Relaxed structures: Ti2WMn3

One point defect at a time was put into Ti2WMn3: Mn-on-Ti antisite; Mn vacancy (8-fold site); W-on-Mn antisite (8-fold site). The perfect cell has 24 atoms. Its lattice was held, and the atoms relaxed.

A neutral Mn-on-Ti antisite in Ti2WMn3 (P4/mmm), 24-atom cell, spin-polarized, relaxed in r2SCAN (doubtful):
{"group": "I4mm", "cell": {"a": 5.944, "c": 17.911}, "sites": [["Mn", "2a", 0, 0, 0.1672], ["Mn", "8c", 0.2492, 0.2492, 0.5814], ["Mn", "8c", 0.2498, 0.2498, 0.7494], ["Mn", "8c", 0.2499, 0.2499, 0.919], ["Ti", "2a", 0, 0, 0.3336], ["Ti", "2a", 0, 0, 0.667], ["Ti", "2a", 0, 0, 0.8362], ["Ti", "4b", 0, 0.5, 0.1645], ["Ti", "4b", 0, 0.5, 0.3331], ["W", "2a", 0, 0, 0.0028], ["W", "2a", 0, 0, 0.4996], ["W", "4b", 0, 0.5, 0.4995]]}

A neutral Mn-on-Ti antisite in Ti2WMn3 (P4/mmm), 24-atom cell, spin-polarized, relaxed in PBEsol:
{"group": "I4mm", "cell": {"a": 5.892, "c": 17.708}, "sites": [["Mn", "2a", 0, 0, 0.1724], ["Mn", "8c", 0.2443, 0.2443, 0.2472], ["Mn", "8c", 0.2478, 0.2478, 0.0835], ["Mn", "8c", 0.2497, 0.2497, 0.9182], ["Ti", "2a", 0, 0, 0.3312], ["Ti", "2a", 0, 0, 0.6683], ["Ti", "2a", 0, 0, 0.8326], ["Ti", "4b", 0, 0.5, 0.1676], ["Ti", "4b", 0, 0.5, 0.3311], ["W", "2a", 0, 0, 0.0029], ["W", "2a", 0, 0, 0.4995], ["W", "4b", 0, 0.5, 0.0001]]}

A neutral Mn vacancy (8-fold site) in Ti2WMn3 (P4/mmm), 24-atom cell, spin-polarized, relaxed in r2SCAN:
{"group": "I4/mmm", "cell": {"a": 5.944, "c": 17.911}, "sites": [["Mn", "2a", 0, 0, 0], ["Mn", "4c", 0, 0.5, 0], ["Mn", "4e", 0, 0, 0.1669], ["Mn", "4e", 0, 0, 0.3282], ["Mn", "8g", 0, 0.5, 0.1684], ["Ti", "16m", 0.2433, 0.2433, 0.4168], ["W", "8f", 0.25, 0.25, 0.25]]}

A neutral Mn vacancy (8-fold site) in Ti2WMn3 (P4/mmm), 24-atom cell, spin-polarized, relaxed in PBEsol:
{"group": "I4/mmm", "cell": {"a": 5.892, "c": 17.708}, "sites": [["Mn", "2a", 0, 0, 0], ["Mn", "4c", 0, 0.5, 0], ["Mn", "4e", 0, 0, 0.1665], ["Mn", "4e", 0, 0, 0.3294], ["Mn", "8g", 0, 0.5, 0.1672], ["Ti", "16m", 0.2486, 0.2486, 0.4188], ["W", "8f", 0.25, 0.25, 0.25]]}

A neutral W-on-Mn antisite (8-fold site) in Ti2WMn3 (P4/mmm), 24-atom cell, spin-polarized, relaxed in r2SCAN:
{"group": "I4/mmm", "cell": {"a": 5.944, "c": 17.911}, "sites": [["Mn", "2a", 0, 0, 0], ["Mn", "4c", 0, 0.5, 0], ["Mn", "4e", 0, 0, 0.1695], ["Mn", "4e", 0, 0, 0.3298], ["Mn", "8g", 0, 0.5, 0.1695], ["Ti", "16m", 0.2472, 0.2472, 0.0858], ["W", "2b", 0, 0, 0.5], ["W", "8f", 0.25, 0.25, 0.25]]}

A neutral W-on-Mn antisite (8-fold site) in Ti2WMn3 (P4/mmm), 24-atom cell, spin-polarized, relaxed in PBEsol:
{"group": "I4/mmm", "cell": {"a": 5.892, "c": 17.708}, "sites": [["Mn", "2a", 0, 0, 0], ["Mn", "4c", 0, 0.5, 0], ["Mn", "4e", 0, 0, 0.1684], ["Mn", "4e", 0, 0, 0.3311], ["Mn", "8g", 0, 0.5, 0.1687], ["Ti", "16m", 0.2452, 0.2452, 0.0836], ["W", "2b", 0, 0, 0.5], ["W", "8f", 0.25, 0.25, 0.25]]}
